Relaxed structures: Zr2TaSe5Te

One point defect at a time was put into Zr2TaSe5Te: Se vacancy (site 4 of 5); Ta vacancy; Ta interstitial. The perfect cell has 36 atoms. Its lattice was held, and the atoms relaxed.

Zr2TaSe5Te (P1), relaxed in r2SCAN+D3(BJ):
36
Lattice="-0.0054 7.3984 6.3714 0.0054 7.3984 -6.3714 -9.6403 -1.8496 0.0083" pbc="T T T"
Se -8.656 7.399 -4.83
Se -2.025 7.399 -4.788
Te -5.346 5.549 -4.53
Se -7.603 1.849 -1.625
Se -0.989 1.849 -1.608
Se -4.276 3.699 -1.59
Se -7.603 5.548 -1.625
Se -0.989 5.548 -1.608
Se -4.276 7.398 -1.59
Se -7.603 9.247 -1.625
Se -0.989 9.247 -1.608
Se -4.276 11.097 -1.59
Zr -6.486 -0.001 -0.055
Zr -6.486 3.699 -0.055
Zr -6.486 7.398 -0.055
Zr -6.486 11.097 -0.055
Zr -3.15 1.851 -0.029
Ta -0.013 3.699 -0.026
Zr -3.15 5.55 -0.029
Ta -0.013 7.398 -0.026
Zr -3.15 9.249 -0.029
Ta -0.013 11.097 -0.026
Zr -3.15 12.948 -0.029
Se -8.661 3.699 1.541
Se -8.661 7.399 1.541
Se -8.661 11.098 1.541
Se -2.031 3.7 1.583
Se -2.031 7.399 1.583
Se -2.031 11.098 1.583
Te -5.351 1.85 1.842
Te -5.351 5.549 1.842
Te -5.351 9.248 1.842
Se -7.609 5.548 4.746
Se -0.995 5.548 4.764
Se -4.281 7.398 4.782
Ta -0.018 7.398 6.345

Zr2TaSe5Te (P1), relaxed in rVV10:
36
Lattice="-0.0061 7.4757 6.3894 0.0061 7.4757 -6.3894 -9.7447 -1.8689 0.0093" pbc="T T T"
Se -8.743 7.476 -4.811
Se -2.053 7.477 -4.766
Te -5.403 5.607 -4.52
Se -7.683 1.868 -1.659
Se -7.683 5.606 -1.659
Se -7.683 9.344 -1.659
Se -1.002 1.868 -1.643
Se -4.319 3.738 -1.617
Se -1.002 5.606 -1.643
Se -4.319 7.476 -1.617
Se -1.002 9.343 -1.643
Se -4.319 11.213 -1.617
Zr -6.56 -0.001 -0.065
Zr -6.56 3.737 -0.065
Zr -6.56 7.475 -0.065
Zr -6.56 11.213 -0.065
Zr -3.179 1.87 -0.029
Ta -0.019 3.738 -0.02
Zr -3.179 5.608 -0.029
Ta -0.019 7.475 -0.02
Zr -3.179 9.346 -0.029
Ta -0.019 11.213 -0.02
Zr -3.179 13.084 -0.029
Se -8.749 3.738 1.578
Se -2.059 3.739 1.623
Se -8.749 7.476 1.578
Se -2.059 7.477 1.623
Se -8.749 11.214 1.578
Se -2.059 11.214 1.623
Te -5.409 1.869 1.869
Te -5.409 5.607 1.869
Te -5.409 9.345 1.869
Se -7.689 5.606 4.73
Se -1.009 5.606 4.747
Se -4.325 7.476 4.772
Ta -0.025 7.475 6.369

A neutral Se vacancy (site 4 of 5) in Zr2TaSe5Te (P1), 36-atom cell, relaxed in r2SCAN+D3(BJ):
35
Lattice="-0.0054 7.3984 6.3714 0.0054 7.3984 -6.3714 -9.6403 -1.8496 0.0083" pbc="T T T"
Se -8.71 7.352 -4.92
Te -5.23 5.56 -4.57
Se -7.618 5.564 -1.66
Se -1.044 5.613 -1.663
Se -1.043 9.205 -1.701
Se -7.63 1.875 -1.589
Se -4.355 3.817 -1.645
Se -4.292 7.402 -1.601
Se -7.597 9.213 -1.62
Se -4.342 10.979 -1.633
Se -1.017 1.797 -1.49
Zr -3.277 2.124 -0.174
Zr -3.237 12.685 -0.178
Ta -0.064 3.957 -0.054
Zr -6.378 0.096 0
Zr -6.619 3.784 -0.026
Zr -3.16 5.657 0.028
Zr -6.508 7.352 -0.04
Ta -0.049 7.457 -0.009
Zr -3.097 9.14 0.037
Ta -0.011 10.793 -0.049
Zr -6.469 10.942 0.044
Se -8.739 11.148 1.461
Se -8.693 3.712 1.629
Se -2.06 3.684 1.571
Se -8.65 7.363 1.637
Se -2.019 11.113 1.558
Se -2.031 7.373 1.69
Te -5.297 1.884 1.848
Te -5.371 5.548 1.873
Te -5.363 9.204 1.915
Se -7.402 5.545 4.69
Se -0.983 5.599 4.89
Se -4.212 7.4 4.859
Ta -9.288 5.566 6.152

A neutral Se vacancy (site 4 of 5) in Zr2TaSe5Te (P1), 36-atom cell, relaxed in rVV10:
35
Lattice="-0.0061 7.4757 6.3894 0.0061 7.4757 -6.3894 -9.7447 -1.8689 0.0093" pbc="T T T"
Se -8.796 7.438 -4.895
Te -5.288 5.622 -4.559
Se -4.402 3.858 -1.67
Se -7.702 5.622 -1.705
Se -1.063 5.674 -1.711
Se -7.682 9.312 -1.651
Se -1.056 9.296 -1.742
Se -4.388 11.094 -1.652
Se -7.713 1.893 -1.623
Se -4.333 7.481 -1.63
Se -1.037 1.822 -1.534
Zr -3.308 2.154 -0.17
Zr -3.268 12.809 -0.166
Ta -0.071 4.009 -0.06
Zr -6.583 7.42 -0.052
Ta -0.021 10.895 -0.05
Zr -6.433 0.106 -0.002
Zr -6.701 3.826 -0.037
Zr -3.182 5.721 0.031
Ta -0.055 7.513 -0.008
Zr -3.121 9.223 0.043
Zr -6.54 11.046 0.05
Se -8.833 11.273 1.489
Se -2.083 3.717 1.61
Se -2.039 11.222 1.603
Se -8.784 3.747 1.67
Se -8.74 7.435 1.669
Se -2.054 7.447 1.737
Te -5.361 1.907 1.877
Te -5.428 5.605 1.894
Te -5.422 9.295 1.944
Se -7.483 5.609 4.686
Se -0.997 5.66 4.895
Se -4.252 7.474 4.857
Ta -9.39 5.654 6.177

A neutral Ta vacancy in Zr2TaSe5Te (P1), 36-atom cell, relaxed in r2SCAN+D3(BJ):
35
Lattice="-0.0054 7.3984 6.3714 0.0054 7.3984 -6.3714 -9.6403 -1.8496 0.0083" pbc="T T T"
Se -2.1 7.385 -4.786
Te -5.397 5.532 -4.54
Se -7.594 1.88 -1.619
Se -1.008 1.998 -1.601
Se -4.291 3.688 -1.571
Se -7.595 5.55 -1.585
Se -0.975 5.593 -1.577
Se -4.311 7.394 -1.588
Se -7.612 9.21 -1.619
Se -0.99 9.191 -1.579
Se -4.284 11.097 -1.591
Zr -6.552 -0.05 -0.115
Zr -6.476 3.681 -0.051
Zr -3.155 5.52 -0.095
Zr -3.169 9.29 -0.086
Zr -6.538 11.158 -0.13
Zr -3.078 1.765 0.024
Ta -0.026 3.544 -0.008
Zr -6.492 7.397 -0.045
Ta -0.047 7.405 0.018
Ta -0.003 11.254 -0.018
Zr -3.07 13.017 -0.005
Se -8.612 0.141 1.548
Se -8.645 3.743 1.521
Se -8.655 7.371 1.528
Se -8.63 10.953 1.545
Se -2.022 3.741 1.58
Se -2.051 7.397 1.564
Se -2.045 11.067 1.57
Te -5.351 1.865 1.85
Te -5.332 9.25 1.835
Te -5.309 5.558 1.856
Se -7.55 5.555 4.744
Se -1.022 5.401 4.758
Se -4.247 7.412 4.794

A neutral Ta vacancy in Zr2TaSe5Te (P1), 36-atom cell, relaxed in rVV10:
35
Lattice="-0.0061 7.4757 6.3894 0.0061 7.4757 -6.3894 -9.7447 -1.8689 0.0093" pbc="T T T"
Se -2.105 7.461 -4.768
Se -8.698 7.592 -4.807
Te -5.458 5.592 -4.529
Se -7.678 1.891 -1.656
Se -7.696 9.311 -1.652
Se -1.012 1.991 -1.627
Se -4.334 3.717 -1.597
Se -7.676 5.616 -1.624
Se -0.987 5.648 -1.599
Se -4.354 7.476 -1.616
Se -1.015 9.288 -1.625
Se -4.319 11.216 -1.623
Zr -6.618 -0.052 -0.115
Zr -6.579 3.723 -0.06
Zr -3.191 5.566 -0.109
Zr -6.561 7.466 -0.058
Zr -3.218 9.397 -0.078
Zr -6.596 11.275 -0.132
Zr -3.113 1.777 0.025
Ta -0.03 3.565 0.001
Ta -0.084 7.528 0.019
Ta -9.732 9.507 0.001
Zr -3.089 13.152 0.004
Se -8.74 3.781 1.539
Se -2.049 3.78 1.616
Se -8.739 7.455 1.571
Se -2.077 7.475 1.608
Se -8.717 11.085 1.58
Se -2.069 11.185 1.609
Te -5.405 1.891 1.871
Te -5.371 5.617 1.876
Te -5.386 9.34 1.863
Se -7.631 5.609 4.729
Se -1.027 5.473 4.753
Se -4.287 7.483 4.787

A neutral Ta interstitial in Zr2TaSe5Te (P1), 36-atom cell, relaxed in r2SCAN+D3(BJ):
37
Lattice="-0.0054 7.3984 6.3714 0.0054 7.3984 -6.3714 -9.6403 -1.8496 0.0083" pbc="T T T"
Se -8.622 7.349 -4.8
Se -1.986 7.414 -4.61
Te -5.495 5.549 -4.468
Ta -3.094 5.551 -3.103
Se -7.599 1.804 -1.654
Se -0.994 1.771 -1.65
Se -4.226 3.662 -1.675
Se -7.599 5.605 -1.663
Se -4.232 7.452 -1.682
Se -7.636 9.256 -1.656
Se -1.03 9.328 -1.661
Se -0.907 5.561 -1.648
Se -4.287 11.15 -1.522
Zr -6.463 0.017 -0.096
Zr -6.576 3.725 -0.082
Zr -3.067 5.562 -0.079
Zr -6.526 7.409 -0.067
Zr -6.578 11.033 -0.06
Zr -3.084 1.762 -0.004
Ta -0.002 3.424 -0.019
Ta -0.03 7.687 -0.044
Zr -3.135 9.347 0.004
Ta -0.056 11.208 -0.013
Ta -0.016 14.648 -0.015
Zr -3.111 12.94 0.129
Se -8.753 3.711 1.35
Se -2.02 3.679 1.55
Se -8.628 7.447 1.581
Se -2.018 7.436 1.555
Se -8.65 11.075 1.629
Te -5.351 1.89 1.781
Te -5.331 5.535 1.768
Te -5.348 9.217 1.827
Se -1.988 11.082 1.767
Se -1.063 5.548 4.738
Se -7.612 5.515 4.757
Se -4.247 7.35 4.814

A neutral Ta interstitial in Zr2TaSe5Te (P1), 36-atom cell, relaxed in rVV10:
37
Lattice="-0.0061 7.4757 6.3894 0.0061 7.4757 -6.3894 -9.7447 -1.8689 0.0093" pbc="T T T"
Se -8.701 7.41 -4.785
Se -1.994 7.497 -4.609
Te -5.556 5.601 -4.49
Ta -3.13 5.61 -3.106
Se -7.686 1.834 -1.678
Se -1.003 1.794 -1.688
Se -4.285 3.7 -1.668
Se -7.684 5.661 -1.687
Se -4.291 7.536 -1.684
Se -7.712 9.342 -1.712
Se -1.045 9.42 -1.706
Se -0.91 5.624 -1.642
Se -4.326 11.267 -1.565
Zr -6.522 0.026 -0.115
Zr -6.68 3.774 -0.057
Zr -6.629 7.492 -0.056
Zr -6.65 11.137 -0.089
Zr -3.111 1.775 -0.007
Ta -0.004 3.442 0.003
Zr -3.1 5.626 -0.047
Ta -0.046 7.784 -0.029
Zr -3.165 9.453 0
Ta -0.054 11.324 -0.029
Ta -0.007 14.783 -0.037
Zr -3.114 13.07 0.111
Se -8.857 3.749 1.41
Se -2.049 3.711 1.599
Se -8.728 7.534 1.634
Se -2.052 7.525 1.609
Se -8.731 11.188 1.651
Te -5.402 1.904 1.805
Te -5.397 5.597 1.807
Se -2.001 11.188 1.792
Te -5.406 9.319 1.851
Se -7.684 5.574 4.725
Se -1.067 5.601 4.686
Se -4.286 7.431 4.791
